Relaxed structures: Co3Si

In Co3Si, one Co atom in 18 was replaced by Mg or Mo. All runs used one cell of 24 atoms, in which the atoms and the lattice relaxed.

Co3Si (P63/mmc), relaxed in HSE12:
{"group": "P6_3/mmc", "cell": {"a": 4.85, "c": 3.881}, "sites": [["Co", "6h", 0.1664, 0.3328, 0.25], ["Si", "2d", "1/3", "2/3", 0.75]]}

Mg substituting for Co in Co3Si (P63/mmc), 1 in 18, relaxed in r2SCAN:
24
Lattice="2.4901 -4.2279 3.9395 -2.4901 -4.2279 -3.9395 4.9773 0 -3.9378" pbc="T T T"
Co 1.251 -4.953 -4.91
Co 3.725 -4.953 -4.936
Co 2.488 -2.836 -4.923
Co 3.757 -7.723 -2.95
Si -0.001 -5.637 -2.954
Co 2.495 -5.611 -2.966
Si 4.879 -5.623 -2.976
Co 1.254 -3.495 -2.969
Co 3.709 -3.495 -2.956
Co -1.255 -3.495 -2.939
Si 2.587 -1.395 -2.931
Co 4.971 -1.383 -2.94
Co 0.009 -7.092 -1.001
Si 2.495 -7.111 -1.047
Co 1.205 -4.959 -1.033
Co 3.759 -4.952 -1.02
Co 2.479 -2.864 -0.968
Si 4.978 -2.833 -0.984
Co 6.197 -4.952 -0.947
Si -0.007 -2.884 -0.922
Co 1.283 -0.732 -0.936
Mg 2.489 -5.543 0.985
Co 1.204 -3.475 1.001
Co 3.775 -3.475 0.97

Mg substituting for Co in Co3Si (P63/mmc), 1 in 18, relaxed in PBEsol:
24
Lattice="2.4863 -4.2282 3.9346 -2.4863 -4.2282 -3.9346 4.9699 0 -3.9328" pbc="T T T"
Co 1.249 -4.952 -4.907
Co 3.72 -4.952 -4.927
Co 2.484 -2.837 -4.917
Si -0.001 -5.641 -2.95
Co 2.489 -5.611 -2.961
Si 4.871 -5.626 -2.974
Co 1.25 -3.496 -2.966
Co 3.702 -3.498 -2.951
Co 3.753 -7.726 -2.949
Co -1.251 -3.496 -2.935
Si 2.584 -1.398 -2.926
Co 4.966 -1.383 -2.938
Co 0.013 -7.093 -1.002
Si 2.491 -7.108 -1.048
Co 1.204 -4.955 -1.032
Co 3.753 -4.951 -1.021
Co 2.472 -2.865 -0.964
Si 4.971 -2.828 -0.982
Co 6.188 -4.951 -0.944
Si -0.006 -2.88 -0.919
Co 1.281 -0.727 -0.934
Mg 2.486 -5.543 0.984
Co 1.201 -3.48 1.002
Co 3.771 -3.48 0.967

Mg substituting for Co in Co3Si (P63/mmc), 1 in 18, relaxed in r2SCAN+rVV10:
24
Lattice="2.4842 -4.2177 3.9308 -2.4842 -4.2177 -3.9308 4.9644 0 -3.9284" pbc="T T T"
Co 1.248 -4.939 -4.898
Co 3.715 -4.939 -4.925
Co 2.481 -2.828 -4.912
Co 2.488 -5.597 -2.959
Si 4.868 -5.61 -2.969
Co 1.251 -3.486 -2.96
Co 3.747 -7.706 -2.944
Si -0.001 -5.622 -2.948
Co -1.252 -3.486 -2.935
Co 3.699 -3.488 -2.949
Si 2.579 -1.392 -2.923
Co 4.959 -1.38 -2.933
Co 0.008 -7.076 -0.999
Si 2.49 -7.093 -1.044
Co 1.203 -4.949 -1.029
Co 3.749 -4.94 -1.016
Co 2.474 -2.858 -0.965
Si 4.965 -2.825 -0.981
Co 6.182 -4.94 -0.945
Si -0.007 -2.875 -0.921
Co 1.279 -0.731 -0.935
Mg 2.483 -5.53 0.983
Co 1.202 -3.468 0.998
Co 3.765 -3.468 0.969

Mg substituting for Co in Co3Si (P63/mmc), 1 in 18, relaxed in HSE06:
24
Lattice="2.4807 -4.2076 3.9208 -2.4807 -4.2076 -3.9208 4.9642 0 -3.9227" pbc="T T T"
Co 1.25 -4.931 -4.881
Co 3.715 -4.931 -4.924
Co 2.483 -2.82 -4.902
Co 2.502 -5.589 -2.965
Si 4.859 -5.589 -2.956
Co 1.26 -3.472 -2.971
Co 3.704 -3.473 -2.965
Co 3.743 -7.681 -2.919
Si 0.001 -5.599 -2.941
Co -1.259 -3.472 -2.911
Si 2.588 -1.381 -2.928
Co 4.944 -1.381 -2.919
Co -0.002 -7.06 -0.977
Si 2.481 -7.097 -1.037
Co 1.202 -4.946 -1.034
Co 3.747 -4.919 -1.008
Co 6.18 -4.919 -0.955
Co 2.484 -2.852 -0.984
Si 4.964 -2.842 -0.982
Si 0.001 -2.89 -0.924
Co 1.28 -0.738 -0.927
Mg 2.481 -5.506 0.98
Co 1.208 -3.446 0.991
Co 3.755 -3.446 0.969

Mg substituting for Co in Co3Si (P63/mmc), 1 in 18, relaxed in HSE12:
24
Lattice="2.477 -4.1981 3.9123 -2.477 -4.1981 -3.9123 4.9544 0 -3.9125" pbc="T T T"
Co 1.25 -4.916 -4.859
Co 3.704 -4.916 -4.922
Co 2.477 -2.802 -4.891
Co 2.508 -5.581 -2.96
Si 4.842 -5.577 -2.952
Co 1.262 -3.459 -2.959
Co 3.699 -3.474 -2.968
Co 3.732 -7.672 -2.9
Si 0 -5.574 -2.934
Co -1.261 -3.459 -2.909
Si 2.59 -1.379 -2.917
Co 4.924 -1.383 -2.909
Si 2.481 -7.093 -1.028
Co -0.006 -7.045 -0.974
Co 1.205 -4.953 -1.03
Co 3.744 -4.893 -0.994
Co 6.164 -4.893 -0.963
Co 2.483 -2.847 -0.983
Si 4.954 -2.83 -0.978
Si -0.004 -2.895 -0.928
Co 1.272 -0.754 -0.927
Mg 2.477 -5.489 0.978
Co 1.208 -3.435 0.986
Co 3.746 -3.435 0.97

Mo substituting for Co in Co3Si (P63/mmc), 1 in 18, relaxed in r2SCAN:
24
Lattice="2.4779 -4.2709 3.9478 -2.4779 -4.2709 -3.9478 4.9463 0 -3.942" pbc="T T T"
Co 1.241 -4.989 -4.915
Co 3.701 -4.989 -4.946
Co 2.471 -2.858 -4.93
Co 3.739 -7.817 -2.977
Si -0.002 -5.693 -2.959
Co 2.481 -5.662 -2.957
Si 4.827 -5.698 -2.984
Co -1.244 -3.51 -2.953
Co 1.239 -3.51 -2.966
Co 4.938 -1.391 -2.956
Co 3.68 -3.546 -2.936
Si 2.593 -1.427 -2.929
Si 2.487 -7.21 -1.101
Co 0.018 -7.136 -0.998
Co 1.216 -4.997 -1
Co 3.733 -5.01 -0.987
Co 6.165 -5.01 -0.979
Co 2.455 -2.865 -0.973
Si 4.949 -2.847 -0.983
Co 1.257 -0.726 -0.971
Si -0.014 -2.939 -0.87
Mo 2.476 -5.635 0.988
Co 1.21 -3.517 1.016
Co 3.741 -3.517 0.961

Mo substituting for Co in Co3Si (P63/mmc), 1 in 18, relaxed in PBEsol:
24
Lattice="2.4764 -4.2666 3.942 -2.4764 -4.2666 -3.942 4.941 0 -3.9347" pbc="T T T"
Co 1.236 -4.979 -4.906
Co 3.699 -4.979 -4.938
Co 2.468 -2.856 -4.922
Co 3.733 -7.812 -2.973
Si -0.003 -5.69 -2.955
Co 2.477 -5.655 -2.954
Si 4.824 -5.692 -2.978
Co -1.246 -3.503 -2.952
Co 1.24 -3.503 -2.958
Co 3.678 -3.546 -2.929
Si 2.588 -1.426 -2.924
Co 4.935 -1.389 -2.948
Si 2.484 -7.197 -1.097
Co 0.017 -7.131 -0.998
Co 1.218 -4.995 -0.997
Co 3.728 -5.007 -0.983
Co 6.16 -5.007 -0.977
Co 2.454 -2.864 -0.969
Si 4.944 -2.841 -0.98
Co 1.252 -0.728 -0.97
Si -0.013 -2.931 -0.871
Mo 2.473 -5.632 0.987
Co 1.208 -3.518 1.015
Co 3.739 -3.518 0.96

Mo substituting for Co in Co3Si (P63/mmc), 1 in 18, relaxed in r2SCAN+rVV10:
24
Lattice="2.4722 -4.2605 3.9396 -2.4722 -4.2605 -3.9396 4.9343 0 -3.9332" pbc="T T T"
Co 1.238 -4.976 -4.904
Co 3.691 -4.976 -4.936
Co 2.465 -2.851 -4.92
Co 3.731 -7.799 -2.97
Si -0.003 -5.679 -2.953
Si 4.815 -5.683 -2.977
Co 2.474 -5.649 -2.95
Co 1.236 -3.503 -2.959
Co -1.241 -3.503 -2.947
Co 3.671 -3.538 -2.929
Si 2.586 -1.423 -2.922
Co 4.927 -1.388 -2.95
Si 2.481 -7.192 -1.098
Co 0.018 -7.119 -0.996
Co 1.214 -4.985 -0.998
Co 3.724 -4.996 -0.984
Co 6.15 -4.996 -0.976
Co 2.449 -2.858 -0.971
Si 4.937 -2.84 -0.98
Co 1.253 -0.725 -0.969
Si -0.014 -2.932 -0.869
Mo 2.47 -5.622 0.986
Co 1.207 -3.509 1.014
Co 3.732 -3.509 0.959

Mo substituting for Co in Co3Si (P63/mmc), 1 in 18, relaxed in HSE06:
24
Lattice="2.4574 -4.2671 3.927 -2.4574 -4.2671 -3.927 4.9115 0 -3.9251" pbc="T T T"
Co 1.242 -5.002 -4.899
Co 3.668 -5.002 -4.915
Co 2.455 -2.848 -4.907
Co 3.724 -7.792 -2.966
Si 4.784 -5.678 -2.958
Co 1.227 -3.54 -2.96
Co 4.902 -1.396 -2.965
Si -0.001 -5.66 -2.945
Co 2.466 -5.663 -2.923
Co -1.228 -3.54 -2.93
Co 3.643 -3.525 -2.922
Si 2.583 -1.41 -2.93
Si 2.483 -7.24 -1.104
Co 0.045 -7.112 -0.992
Co 1.201 -4.978 -0.979
Co 3.697 -4.996 -0.97
Co 6.127 -4.996 -0.991
Si 4.912 -2.85 -0.98
Co 2.411 -2.845 -0.971
Co 1.255 -0.71 -0.984
Si -0.027 -2.973 -0.859
Co 3.685 -3.497 0.948
Mo 2.457 -5.661 0.982
Co 1.228 -3.497 1.017

Mo substituting for Co in Co3Si (P63/mmc), 1 in 18, relaxed in HSE12:
24
Lattice="2.4501 -4.2619 3.9397 -2.4501 -4.2619 -3.9397 4.8781 0 -3.9257" pbc="T T T"
Co 1.229 -4.982 -4.898
Co 3.638 -4.982 -4.93
Co 2.434 -2.828 -4.914
Co 3.69 -7.781 -2.995
Si 4.744 -5.671 -2.954
Si -0.006 -5.631 -2.951
Co -1.235 -3.553 -2.96
Co 4.869 -1.415 -2.977
Co 2.448 -5.677 -2.911
Co 1.224 -3.553 -2.943
Co 3.627 -3.519 -2.893
Si 2.573 -1.409 -2.935
Si 2.481 -7.239 -1.113
Co 0.052 -7.087 -1.029
Co 1.182 -4.952 -0.965
Co 3.666 -4.982 -0.952
Co 6.102 -4.982 -0.997
Si 4.884 -2.838 -0.974
Co 1.257 -0.69 -0.998
Co 2.387 -2.825 -0.934
Si -0.042 -2.978 -0.85
Co 3.67 -3.507 0.945
Mo 2.445 -5.699 0.988
Co 1.219 -3.507 1.032
